Relaxed structures: MnFe4Ni5

Films of MnFe4Ni5 with (110) faces were cut to different thicknesses. Each has the bulk's composition, and bare surfaces. Indices refer to the conventional cell of the ordered crystal (P4/m). On the tetragonal axes of the simpler crystal in which Mn and Fe aren't told apart, (110) is of the type {310}. The in-plane lattice was held at the bulk's, and all atoms relaxed.

MnFe4Ni5 (P4/m), spin-polarized, relaxed in PBEsol:
{"group": "P4/m", "cell": {"a": 5.516, "c": 3.54}, "sites": [["Fe", "4j", 0.202, 0.4029, 0], ["Mn", "1a", 0, 0, 0], ["Ni", "1d", 0.5, 0.5, 0.5], ["Ni", "4k", 0.1005, 0.6987, 0.5]]}

The (110) surface of MnFe4Ni5 (P4/m), 3.9 Å film, spin-polarized, relaxed in PBEsol:
10
Lattice="3.5391 0 0 0 7.8004 0 0 0 16.1351" pbc="T T F"
Ni 1.77 4.605 6.536
Fe 0 0.91 6.675
Fe 0 6.251 7.222
Ni 1.77 2.306 7.381
Ni 1.77 0 8.068
Mn 0 3.9 8.068
Ni 1.77 5.494 8.754
Fe 0 1.549 8.914
Fe 0 6.89 9.46
Ni 1.77 3.195 9.6

The (110) surface of MnFe4Ni5 (P4/m), 3.9 Å film, spin-polarized, relaxed in r2SCAN:
10
Lattice="3.4748 0 0 0 8.1017 0 0 0 16.1351" pbc="T T F"
Ni 1.737 4.729 6.49
Fe 0 0.977 6.658
Fe 0 6.501 7.219
Ni 1.737 2.4 7.381
Ni 1.737 0 8.068
Mn 0 4.051 8.068
Ni 1.737 5.702 8.754
Fe 0 1.6 8.917
Fe 0 7.125 9.477
Ni 1.737 3.372 9.645

The (110) surface of MnFe4Ni5 (P4/m), 7.8 Å film, spin-polarized, relaxed in PBEsol:
20
Lattice="3.5391 0 0 0 7.8004 0 0 0 20.036" pbc="T T F"
Fe 0 0.904 6.604
Ni 1.77 4.693 6.577
Ni 1.77 2.35 7.315
Fe 0 6.27 7.264
Mn 0 3.895 8.04
Ni 1.77 7.783 7.959
Fe 0 1.531 8.854
Ni 1.77 5.479 8.851
Fe 0 7.007 9.566
Ni 1.77 3.135 9.68
Ni 1.77 0.765 10.356
Fe 0 4.694 10.47
Fe 0 2.37 11.182
Ni 1.77 6.222 11.185
Mn 0 0.005 11.996
Ni 1.77 3.917 12.077
Ni 1.77 1.55 12.721
Fe 0 5.43 12.772
Fe 0 2.996 13.432
Ni 1.77 7.007 13.459

The (110) surface of MnFe4Ni5 (P4/m), 7.8 Å film, spin-polarized, relaxed in r2SCAN:
20
Lattice="3.4748 0 0 0 8.1017 0 0 0 20.036" pbc="T T F"
Fe 0 1.055 6.505
Ni 1.737 4.852 6.492
Ni 1.737 2.458 7.264
Fe 0 6.538 7.256
Ni 1.737 8.09 7.869
Mn 0 4.042 7.985
Fe 0 1.587 8.817
Ni 1.737 5.695 8.818
Fe 0 7.264 9.557
Ni 1.737 3.26 9.685
Ni 1.737 0.791 10.351
Fe 0 4.889 10.479
Fe 0 2.464 11.219
Ni 1.737 6.458 11.218
Mn 0 0.009 12.051
Ni 1.737 4.063 12.167
Ni 1.737 1.593 12.772
Fe 0 5.615 12.78
Fe 0 2.996 13.531
Ni 1.737 7.301 13.544

The (110) surface of MnFe4Ni5 (P4/m), 11.7 Å film, spin-polarized, relaxed in PBEsol:
30
Lattice="3.5391 0 0 0 7.8004 0 0 0 23.9369" pbc="T T F"
Fe 0 0.886 6.603
Ni 1.77 4.696 6.571
Ni 1.77 2.342 7.297
Fe 0 6.272 7.277
Mn 0 3.888 8.022
Ni 1.77 7.787 7.988
Ni 1.77 5.481 8.847
Fe 0 1.527 8.856
Ni 1.77 3.125 9.649
Fe 0 7.014 9.598
Ni 1.77 0.778 10.385
Fe 0 4.689 10.447
Fe 0 2.358 11.188
Ni 1.77 6.237 11.184
Mn 0 0 11.968
Ni 1.77 3.9 11.968
Fe 0 5.443 12.749
Ni 1.77 1.564 12.753
Fe 0 3.111 13.49
Ni 1.77 7.022 13.552
Fe 0 0.787 14.339
Ni 1.77 4.676 14.288
Ni 1.77 2.319 15.09
Fe 0 6.273 15.081
Ni 1.77 0.013 15.949
Mn 0 3.913 15.915
Ni 1.77 5.458 16.64
Fe 0 1.529 16.66
Fe 0 6.914 17.334
Ni 1.77 3.104 17.366

The (110) surface of MnFe4Ni5 (P4/m), 15.6 Å film, spin-polarized, relaxed in PBEsol:
40
Lattice="3.5391 0 0 0 7.8004 0 0 0 27.8378" pbc="T T F"
Fe 0 0.893 6.603
Ni 1.77 4.701 6.566
Ni 1.77 2.348 7.301
Fe 0 6.276 7.266
Mn 0 3.895 8.021
Ni 1.77 7.793 7.986
Ni 1.77 5.485 8.84
Fe 0 1.538 8.859
Fe 0 7.018 9.588
Ni 1.77 3.133 9.657
Ni 1.77 0.784 10.384
Fe 0 4.693 10.448
Fe 0 2.366 11.192
Ni 1.77 6.237 11.173
Mn 0 0.002 11.955
Ni 1.77 3.906 11.984
Ni 1.77 1.568 12.749
Fe 0 5.442 12.752
Fe 0 3.118 13.515
Ni 1.77 7.016 13.527
Fe 0 0.782 14.323
Ni 1.77 4.685 14.311
Ni 1.77 2.332 15.089
Fe 0 6.258 15.086
Mn 0 3.898 15.883
Ni 1.77 7.794 15.854
Fe 0 1.535 16.646
Ni 1.77 5.463 16.664
Fe 0 7.007 17.39
Ni 1.77 3.117 17.454
Ni 1.77 0.767 18.181
Fe 0 4.683 18.249
Fe 0 2.362 18.979
Ni 1.77 6.216 18.998
Mn 0 0.005 19.816
Ni 1.77 3.908 19.852
Ni 1.77 1.552 20.537
Fe 0 5.424 20.572
Fe 0 3.007 21.235
Ni 1.77 7 21.272

The (110) surface of MnFe4Ni5 (P4/m), 15.6 Å film, spin-polarized, relaxed in r2SCAN:
40
Lattice="3.4748 0 0 0 8.1017 0 0 0 27.8378" pbc="T T F"
Ni 1.737 4.822 6.29
Fe 0 0.879 6.385
Fe 0 6.479 6.963
Ni 1.737 2.378 7.09
Mn 0 4.019 7.781
Ni 1.737 8.043 7.798
Ni 1.737 5.674 8.64
Fe 0 1.56 8.69
Fe 0 7.229 9.431
Ni 1.737 3.247 9.491
Ni 1.737 0.793 10.246
Fe 0 4.899 10.297
Fe 0 2.468 11.027
Ni 1.737 6.456 11.083
Ni 1.737 4.05 11.9
Mn 0 8.099 11.889
Ni 1.737 1.639 12.691
Fe 0 5.631 12.75
Fe 0 3.194 13.483
Ni 1.737 7.296 13.525
Ni 1.737 4.856 14.313
Fe 0 0.857 14.355
Ni 1.737 2.412 15.147
Fe 0 6.522 15.088
Ni 1.737 0.001 15.938
Mn 0 4.053 15.948
Fe 0 1.583 16.811
Ni 1.737 5.697 16.755
Fe 0 7.253 17.541
Ni 1.737 3.258 17.591
Ni 1.737 0.804 18.347
Fe 0 4.923 18.407
Fe 0 2.491 19.148
Ni 1.737 6.478 19.198
Ni 1.737 4.11 20.04
Mn 0 0.032 20.057
Ni 1.737 1.673 20.748
Fe 0 5.674 20.875
Fe 0 3.172 21.453
Ni 1.737 7.331 21.548
